Relaxed structures: Sn2GeSi5

In Sn2GeSi5, a fraction x of the Ge atoms was replaced by C. Every composition used one cell of 16 atoms with 2 of these sites, and the atoms and the lattice relaxed.

Sn2CSi5 (Cm), relaxed in PBEsol (VASP):
{"group": "Cm", "cell": {"a": 7.667, "b": 7.936, "c": 5.208, "beta": 92.54}, "sites": [["C", "2a", 0.4886, 0.5, 0.994], ["Si", "2a", 0.2779, 0.5, 0.7663], ["Si", "4b", 0.2456, 0.2681, 0.4791], ["Si", "4b", 0.4903, 0.3059, 0.2266], ["Sn", "2a", 0.0299, 0.5, 0.0714], ["Sn", "2a", 0.2318, 0, 0.7569]]}
